Relaxed structures: IrO2

The outermost plane of Ir on both faces of a (001) film of IrO2 was replaced by Si, Ge or Sn. The film has 18 atoms in its cell. They relaxed, at the in-plane lattice that an earlier step gave it.

A (001) film of IrO2, about 10 Å thick, relaxed in PBEsol (GPAW) (doubtful):
18
Lattice="4.479 0 0 0 4.479 0 0 0 20.9116" pbc="T T F"
O 1.325 1.325 6.514
O 3.154 3.154 6.514
Ir 0 0 6.687
Ir 2.24 2.24 7.979
O 3.604 0.875 8.151
O 0.875 3.604 8.151
O 1.378 1.378 9.64
O 3.101 3.101 9.64
Ir 0 0 9.739
Ir 2.24 2.24 11.173
O 3.618 0.861 11.272
O 0.861 3.618 11.272
O 1.364 1.364 12.761
O 3.115 3.115 12.761
Ir 0 0 12.933
Ir 2.24 2.24 14.224
O 3.565 0.914 14.397
O 0.914 3.565 14.397

A (001) film of IrO2, about 10 Å thick, with Si for the outermost Ir, relaxed in PBEsol (GPAW):
18
Lattice="4.479 0 0 0 4.479 0 0 0 20.9224" pbc="T T F"
O 1.128 1.128 6.551
O 3.351 3.351 6.551
Si 0 0 6.989
Ir 2.24 2.24 8.045
O 3.606 0.873 8.159
O 0.873 3.606 8.159
O 1.379 1.379 9.642
O 3.1 3.1 9.642
Ir 0 0 9.728
Ir 2.24 2.24 11.195
O 3.619 0.86 11.28
O 0.86 3.619 11.28
O 1.367 1.367 12.764
O 3.112 3.112 12.764
Ir 0 0 12.878
Si 2.24 2.24 13.933
O 3.368 1.112 14.372
O 1.112 3.368 14.372

A (001) film of IrO2, about 10 Å thick, with Ge for the outermost Ir, relaxed in PBEsol (GPAW) (doubtful):
18
Lattice="4.479 0 0 0 4.479 0 0 0 20.9224" pbc="T T F"
O 1.259 1.259 6.453
O 3.22 3.22 6.453
Ge 0 0 6.819
Ir 2.24 2.24 8.051
O 3.602 0.878 8.171
O 0.878 3.602 8.171
Ir 0 0 9.72
O 1.378 1.378 9.651
O 3.101 3.101 9.651
Ir 2.24 2.24 11.203
O 3.617 0.862 11.272
O 0.862 3.617 11.272
O 1.362 1.362 12.752
O 3.117 3.117 12.752
Ir 0 0 12.871
Ge 2.24 2.24 14.103
O 3.499 0.98 14.469
O 0.98 3.499 14.469

A (001) film of IrO2, about 10 Å thick, with Sn for the outermost Ir, relaxed in PBEsol (GPAW) (doubtful):
18
Lattice="4.479 0 0 0 4.479 0 0 0 20.9224" pbc="T T F"
O 1.413 1.413 6.409
O 3.066 3.066 6.409
Sn 0 0 6.558
Ir 2.24 2.24 8.068
O 3.598 0.882 8.164
O 0.882 3.598 8.164
Ir 0 0 9.698
O 1.379 1.379 9.666
O 3.1 3.1 9.666
Ir 2.24 2.24 11.224
O 3.618 0.861 11.256
O 0.861 3.618 11.256
O 1.358 1.358 12.759
O 3.121 3.121 12.759
Ir 0 0 12.854
Sn 2.24 2.24 14.364
O 3.652 0.827 14.514
O 0.827 3.652 14.514
